Relaxed structures: CuAsSe

In CuAsSe, every Se atom was replaced by S or Te. Each began in the structure of CuAsSe, and the atoms and the lattice relaxed within its symmetry.

CuAsSe (Pbcn), relaxed in r2SCAN:
{"group": "Pbcn", "cell": {"a": 11.788, "b": 6.783, "c": 19.265}, "sites": [["As", "8d", 0.015, 0.0015, 0.184], ["As", "8d", 0.016, 0.3503, 0.3539], ["As", "8d", 0.0168, 0.3224, 0.0169], ["Cu", "8d", 0.1674, 0.1852, 0.6396], ["Cu", "8d", 0.1684, 0.4769, 0.8055], ["Cu", "8d", 0.17, 0.1425, 0.9713], ["Se", "8d", 0.1656, 0.1441, 0.8471], ["Se", "8d", 0.1661, 0.4809, 0.1813], ["Se", "8d", 0.1664, 0.1876, 0.5152]]}

CuAsSe (Pbcn), relaxed in PBEsol:
{"group": "Pbcn", "cell": {"a": 11.697, "b": 6.736, "c": 19.157}, "sites": [["As", "8d", 0.0162, 0.0019, 0.6839], ["As", "8d", 0.0174, 0.3481, 0.3537], ["As", "8d", 0.0182, 0.322, 0.0169], ["Cu", "8d", 0.1684, 0.1892, 0.6392], ["Cu", "8d", 0.1698, 0.4787, 0.8049], ["Cu", "8d", 0.1714, 0.1416, 0.9709], ["Se", "8d", 0.1667, 0.1488, 0.8475], ["Se", "8d", 0.1671, 0.1858, 0.5156], ["Se", "8d", 0.1672, 0.4797, 0.1815]]}

CuAsSe (Pbcn), relaxed in r2SCAN+rVV10:
{"group": "Pbcn", "cell": {"a": 11.738, "b": 6.747, "c": 19.163}, "sites": [["As", "8d", 0.0154, 0.0021, 0.184], ["As", "8d", 0.0166, 0.3509, 0.354], ["As", "8d", 0.0171, 0.3223, 0.0168], ["Cu", "8d", 0.1674, 0.185, 0.6395], ["Cu", "8d", 0.1686, 0.4758, 0.8053], ["Cu", "8d", 0.1701, 0.1423, 0.9711], ["Se", "8d", 0.1659, 0.1435, 0.8469], ["Se", "8d", 0.1663, 0.4811, 0.1812], ["Se", "8d", 0.1667, 0.1875, 0.5152]]}

CuAsS (Pbcn), relaxed in PBEsol:
{"group": "Pbcn", "cell": {"a": 11.284, "b": 6.505, "c": 18.475}, "sites": [["As", "8d", 0.0134, 0.0105, 0.6824], ["As", "8d", 0.0144, 0.3578, 0.351], ["As", "8d", 0.016, 0.3151, 0.0157], ["Cu", "8d", 0.1748, 0.1992, 0.6345], ["Cu", "8d", 0.1753, 0.4626, 0.8002], ["Cu", "8d", 0.1773, 0.1282, 0.967], ["S", "8d", 0.1684, 0.1937, 0.5123], ["S", "8d", 0.169, 0.1397, 0.845], ["S", "8d", 0.1693, 0.4771, 0.1789]]}

CuAsTe (Pbcn), relaxed in PBEsol:
{"group": "Pbcn", "cell": {"a": 12.255, "b": 7.012, "c": 20.246}, "sites": [["As", "8d", 0.0181, 0.0115, 0.6861], ["As", "8d", 0.0195, 0.3177, 0.3561], ["As", "8d", 0.0202, 0.3305, 0.0198], ["Cu", "8d", 0.163, 0.1925, 0.6442], ["Cu", "8d", 0.165, 0.4834, 0.3103], ["Cu", "8d", 0.1664, 0.1587, 0.9763], ["Te", "8d", 0.1639, 0.1787, 0.8524], ["Te", "8d", 0.1641, 0.1762, 0.5202], ["Te", "8d", 0.1648, 0.4684, 0.1856]]}

CuAsTe (Pbcn), relaxed in r2SCAN+rVV10:
{"group": "Pbcn", "cell": {"a": 12.303, "b": 7.03, "c": 20.276}, "sites": [["As", "8d", 0.0177, 0.0072, 0.6858], ["As", "8d", 0.0187, 0.3208, 0.3562], ["As", "8d", 0.0194, 0.3304, 0.0194], ["Cu", "8d", 0.1626, 0.1887, 0.6445], ["Cu", "8d", 0.1644, 0.4855, 0.3106], ["Cu", "8d", 0.1658, 0.1592, 0.9763], ["Te", "8d", 0.1631, 0.1747, 0.8519], ["Te", "8d", 0.1638, 0.1767, 0.52], ["Te", "8d", 0.1639, 0.4706, 0.1855]]}

CuAsTe (Pbcn), held on the lattice of CuAsSe, relaxed in r2SCAN:
{"group": "Pbcn", "cell": {"a": 11.797, "b": 6.784, "c": 19.249}, "sites": [["As", "8d", 0.0228, 0.2412, 0.3537], ["As", "8d", 0.0244, 0.3348, 0.0278], ["As", "8d", 0.0245, 0.0867, 0.6879], ["Cu", "8d", 0.1664, 0.2699, 0.6399], ["Cu", "8d", 0.1671, 0.1598, 0.9778], ["Cu", "8d", 0.1708, 0.4138, 0.3115], ["Te", "8d", 0.1567, 0.179, 0.5182], ["Te", "8d", 0.158, 0.249, 0.8554], ["Te", "8d", 0.1639, 0.3965, 0.1854]]}

CuAsTe (Pbcn), held on the lattice of CuAsSe, relaxed in PBEsol:
{"group": "Pbcn", "cell": {"a": 11.715, "b": 6.733, "c": 19.14}, "sites": [["As", "8d", 0.0259, 0.1949, 0.3545], ["As", "8d", 0.031, 0.3427, 0.0328], ["As", "8d", 0.0323, 0.133, 0.6877], ["Cu", "8d", 0.1718, 0.3237, 0.6333], ["Cu", "8d", 0.1729, 0.1656, 0.9785], ["Cu", "8d", 0.1785, 0.3671, 0.3134], ["Te", "8d", 0.1479, 0.1757, 0.5183], ["Te", "8d", 0.1512, 0.2967, 0.8596], ["Te", "8d", 0.1636, 0.3501, 0.187]]}
